Relaxed structures: Mn2FeIr2CoAl2

In Mn2FeIr2CoAl2, every Ir atom was replaced by Ni, Rh or Pt. Each began in the structure of Mn2FeIr2CoAl2, and the atoms and the lattice relaxed within its symmetry.

Mn2FeIr2CoAl2 (P-4m2), spin-polarized, relaxed in PBEsol:
{"group": "P-4m2", "cell": {"a": 4.125, "c": 5.812}, "sites": [["Al", "2g", 0, 0.5, 0.7487], ["Co", "1c", 0.5, 0.5, 0.5], ["Fe", "1a", 0, 0, 0], ["Ir", "1b", 0.5, 0.5, 0], ["Ir", "1d", 0, 0, 0.5], ["Mn", "2g", 0, 0.5, 0.2491]]}

Mn2FeNi2CoAl2 (P-4m2), spin-polarized, relaxed in r2SCAN (doubtful: the cells may be in different spin or electronic states, so their differences needn't come from the stated change):
{"group": "P-4m2", "cell": {"a": 4.048, "c": 5.702}, "sites": [["Al", "2g", 0, 0.5, 0.7499], ["Co", "1c", 0.5, 0.5, 0.5], ["Fe", "1a", 0, 0, 0], ["Mn", "2g", 0, 0.5, 0.2479], ["Ni", "1b", 0.5, 0.5, 0], ["Ni", "1d", 0, 0, 0.5]]}

Mn2FeRh2CoAl2 (P-4m2), spin-polarized, relaxed in r2SCAN (doubtful):
{"group": "P-4m2", "cell": {"a": 4.255, "c": 5.781}, "sites": [["Al", "2g", 0, 0.5, 0.7451], ["Co", "1c", 0.5, 0.5, 0.5], ["Fe", "1a", 0, 0, 0], ["Mn", "2g", 0, 0.5, 0.2531], ["Rh", "1b", 0.5, 0.5, 0], ["Rh", "1d", 0, 0, 0.5]]}

Mn2FePt2CoAl2 (P-4m2), spin-polarized, relaxed in r2SCAN (doubtful):
{"group": "P-4m2", "cell": {"a": 4.281, "c": 5.882}, "sites": [["Al", "2g", 0, 0.5, 0.7487], ["Co", "1c", 0.5, 0.5, 0.5], ["Fe", "1a", 0, 0, 0], ["Mn", "2g", 0, 0.5, 0.2508], ["Pt", "1b", 0.5, 0.5, 0], ["Pt", "1d", 0, 0, 0.5]]}

Mn2FeNi2CoAl2 (P-4m2), held on the lattice of Mn2FeIr2CoAl2, spin-polarized, relaxed in PBEsol:
{"group": "P-4m2", "cell": {"a": 4.125, "c": 5.812}, "sites": [["Al", "2g", 0, 0.5, 0.7498], ["Co", "1c", 0.5, 0.5, 0.5], ["Fe", "1a", 0, 0, 0], ["Mn", "2g", 0, 0.5, 0.247], ["Ni", "1b", 0.5, 0.5, 0], ["Ni", "1d", 0, 0, 0.5]]}

Mn2FeNi2CoAl2 (P-4m2), held on the lattice of Mn2FeIr2CoAl2, spin-polarized, relaxed in r2SCAN (doubtful):
{"group": "P-4m2", "cell": {"a": 4.26, "c": 5.802}, "sites": [["Al", "2g", 0, 0.5, 0.7468], ["Co", "1c", 0.5, 0.5, 0.5], ["Fe", "1a", 0, 0, 0], ["Mn", "2g", 0, 0.5, 0.2524], ["Ni", "1b", 0.5, 0.5, 0], ["Ni", "1d", 0, 0, 0.5]]}
